Relaxed structures: PuPt

The crystal structure of PuPt was changed from Cmcm to CuPt type or CsCl type. The composition was held, and the atoms and the lattice relaxed within each structure's symmetry.

PuPt (Cmcm), spin-polarized, relaxed in r2SCAN (VASP):
{"group": "Cmcm", "cell": {"a": 3.857, "b": 10.842, "c": 4.373}, "sites": [["Pt", "4c", 0, 0.411, 0.25], ["Pu", "4c", 0, 0.1393, 0.25]]}

PuPt (R-3m), spin-polarized, not the ground state, relaxed in r2SCAN (VASP):
{"group": "R-3m", "cell": {"a": 2.946, "c": 15.413}, "sites": [["Pt", "3b", 0, 0, 0.5], ["Pu", "3a", 0, 0, 0]]}

PuPt (Pm-3m), spin-polarized, unstable to distortion according to a learned potential, relaxed in r2SCAN (VASP):
{"group": "Pm-3m", "cell": {"a": 3.502}, "sites": [["Pt", "1b", 0.5, 0.5, 0.5], ["Pu", "1a", 0, 0, 0]]}
